Relaxed structures: Mo2SSe3

One point defect at a time was put into Mo2SSe3: Se vacancy (site 3 of 3); Mo interstitial. The perfect cell has 24 atoms. Its lattice was held, and the atoms relaxed.

Mo2SSe3 (P-1), relaxed in rev-vdW-DF2 (VASP):
{"group": "P-1", "cell": {"a": 3.268, "b": 5.657, "c": 13.287, "alpha": 101.83, "beta": 97.06, "gamma": 90.0}, "sites": [["Mo", "2i", 0.1272, 0.4593, 0.2541], ["Mo", "2i", 0.3729, 0.0476, 0.7461], ["S", "2i", 0.1862, 0.8466, 0.372], ["Se", "2i", 0.0608, 0.7257, 0.1212], ["Se", "2i", 0.3074, 0.6486, 0.6152], ["Se", "2i", 0.4379, 0.7738, 0.876]]}

A neutral Se vacancy (site 3 of 3) in Mo2SSe3 (P-1), 24-atom cell, relaxed in rev-vdW-DF2 (VASP):
23
Lattice="-1.1534 3.268 5.5381 1.1534 3.268 -5.5381 -13.1863 1.634 0.0361" pbc="T T T"
Se -0.749 3.272 -4.015
Se -7.395 3.268 -3.538
Mo -9.212 4.95 -2.99
Mo -2.808 3.268 -2.532
Se -4.656 4.902 -1.93
Se -11.277 4.911 -1.485
Se -1.363 1.634 -1.243
Se -1.362 4.902 -1.247
S -8.124 1.671 -0.849
S -8.124 4.865 -0.849
Mo -9.805 3.268 -0.189
Mo -9.789 6.536 -0.24
Mo -3.396 1.634 0.274
Mo -3.39 4.902 0.275
S -5.072 3.27 0.866
S -5.073 6.534 0.866
Se -11.809 6.536 1.279
Se -1.902 3.264 1.523
Se -8.51 3.268 1.967
Mo -10.365 4.853 2.548
Mo -3.961 3.268 3.005
Se -5.812 4.902 3.606
Se -12.43 4.892 4.053

A neutral Mo interstitial in Mo2SSe3 (P-1), 24-atom cell, spin-polarized, relaxed in rev-vdW-DF2 (VASP):
{"group": "P-1", "cell": {"a": 6.533, "b": 6.533, "c": 13.287, "alpha": 83.34, "beta": 76.17, "gamma": 60.03}, "sites": [["Mo", "1d", 0.5, 0, 0], ["Mo", "2i", 0.1952, 0.3364, 0.2647], ["Mo", "2i", 0.1999, 0.8319, 0.2646], ["Mo", "2i", 0.2956, 0.1728, 0.7353], ["Mo", "2i", 0.2978, 0.6637, 0.7319], ["S", "2i", 0.0221, 0.8344, 0.6169], ["S", "2i", 0.4742, 0.6694, 0.3832], ["Se", "2i", 0.0295, 0.332, 0.6045], ["Se", "2i", 0.0966, 0.1651, 0.1311], ["Se", "2i", 0.1001, 0.665, 0.1305], ["Se", "2i", 0.4001, 0.3378, 0.8689], ["Se", "2i", 0.4006, 0.8332, 0.8643], ["Se", "2i", 0.4704, 0.1673, 0.3943]]}
